Crystal record: La2In3Sn (Cm)

This crystal was built from Sr2In3Sn (Cm) by replacing Sr by La.

r2SCAN: meta-GGA DFT, gave the structure
HSE06: hybrid DFT, relaxed for itself

Computing times, on virtual CPUs of a shared AMD EPYC server
Method | k-points | One run
r2SCAN | 9×9×7 | 3.5 min on 1 CPU
r2SCAN+SOC | 9×9×7 | 2.5 min on 4 CPUs
HSE06 | 7×7×6 | 1.7 min on 6 CPUs
One run is the wall time to compute the 6-atom cell from scratch, at fixed geometry with those k-points, plus any analysis of its bands, orbitals and charges, which differs between methods.

The plasma energy is the unscreened one, from the bands' slopes on the Fermi surface, which was sampled on a fine grid of its own, and not on the k-mesh. It is not the plasmon's energy, which is shifted by transitions between bands. Among metals that have been measured, Drude fits to optical data mostly come within 10% of such values for simple and noble metals. They are up to about 40% lower for transition metals and their compounds, and lower still for strongly correlated ones. The mean over directions is a root mean square. The resistivity is only the part that phonons cause in a perfect, ordered crystal, by the Boltzmann equation with harmonic phonons and no thermal expansion. In tests, half of 74 compounds measured 1.1 to 2 times r2SCAN's value, or 1.2 to 2.1 times PBEsol's, in part from their defects. A quarter measured more, carbides often several times as much, and a few about a third less than was computed. The mean over directions is the inverse of the mean conductivity, and is near a polycrystal's value. HSE06 tends to make a metal's bands too wide and its moments too large, so a GGA is often nearer to measurement.

Method | Formation energy (eV/atom) | Volume per atom (Å³) | Resistivity from phonons at 300 K (mean over directions), in μΩ cm | Drude plasma energy (mean over directions), in eV
r2SCAN | −0.682 | 28.55 | 86.1 | 2.65
HSE06 | −0.681 | 28.33 | n/a | n/a

It has no band gap in r2SCAN. It has none in HSE06 either.

At 0 K, r2SCAN finds no imaginary vibration in a supercell of 108 atoms.

The crystal is monoclinic (Cm). Its primitive cell in extended XYZ format, in Å:
6
Lattice="6.0144 -2.3709 0.1081 6.0144 2.3709 0.1081 -4.9139 0 5.9181" pbc="T T T"
La 0.037 0 0.028
La 8.768 0 2.423
In 5.34 0 2.514
In 3.308 0 4.793
In 0.527 0 3.538
Sn -1.431 0 5.941